Relaxed structures: Ta2Se

Films of Ta2Se with (100) faces were cut to different thicknesses. Each has the bulk's composition, and bare surfaces. The in-plane lattice was held at the bulk's, and all atoms relaxed.

Ta2Se (P4/nmm), relaxed in PBE (VASP):
{"group": "P4/nmm", "origin": 2, "cell": {"a": 3.39, "c": 10.605}, "sites": [["Se", "2c", 0.25, 0.25, 0.6568], ["Ta", "2c", 0.25, 0.25, 0.2257], ["Ta", "2c", 0.25, 0.25, 0.928]]}

The (100) surface of Ta2Se (P4/nmm), 5.0 Å film, relaxed in PBE (VASP):
9
Lattice="3.39 0 0 0 10.6055 0 0 0 16.3637" pbc="T T F"
Se 0 7.136 6.282
Ta 0 9.659 6.78
Ta 0 2.375 6.913
Ta 1.695 0.641 8.182
Se 1.695 4.07 8.182
Ta 1.695 7.828 8.182
Ta 0 2.375 9.451
Ta 0 9.659 9.584
Se 0 7.136 10.082

The (100) surface of Ta2Se (P4/nmm), 6.7 Å film, relaxed in PBE (VASP):
12
Lattice="3.39 0 0 0 10.6055 0 0 0 18.0456" pbc="T T F"
Se 0 7.193 6.361
Ta 0 2.054 6.623
Ta 0 9.823 6.677
Se 1.695 3.608 8.035
Ta 1.695 8.073 8.131
Ta 1.695 0.795 8.236
Ta 0 9.81 9.81
Ta 0 2.533 9.915
Se 0 6.997 10.011
Ta 1.695 0.783 11.369
Ta 1.695 8.552 11.423
Se 1.695 3.413 11.685

The (100) surface of Ta2Se (P4/nmm), 8.4 Å film, relaxed in PBE (VASP):
15
Lattice="3.39 0 0 0 10.6055 0 0 0 19.7275" pbc="T T F"
Se 0 7.264 6.313
Ta 0 2.088 6.645
Ta 0 9.903 6.727
Se 1.695 3.644 8.051
Ta 1.695 8.083 8.121
Ta 1.695 0.783 8.286
Ta 0 2.544 9.864
Se 0 6.88 9.864
Ta 0 9.74 9.864
Ta 1.695 0.783 11.441
Ta 1.695 8.083 11.606
Se 1.695 3.644 11.677
Ta 0 9.903 13
Ta 0 2.088 13.083
Se 0 7.264 13.414
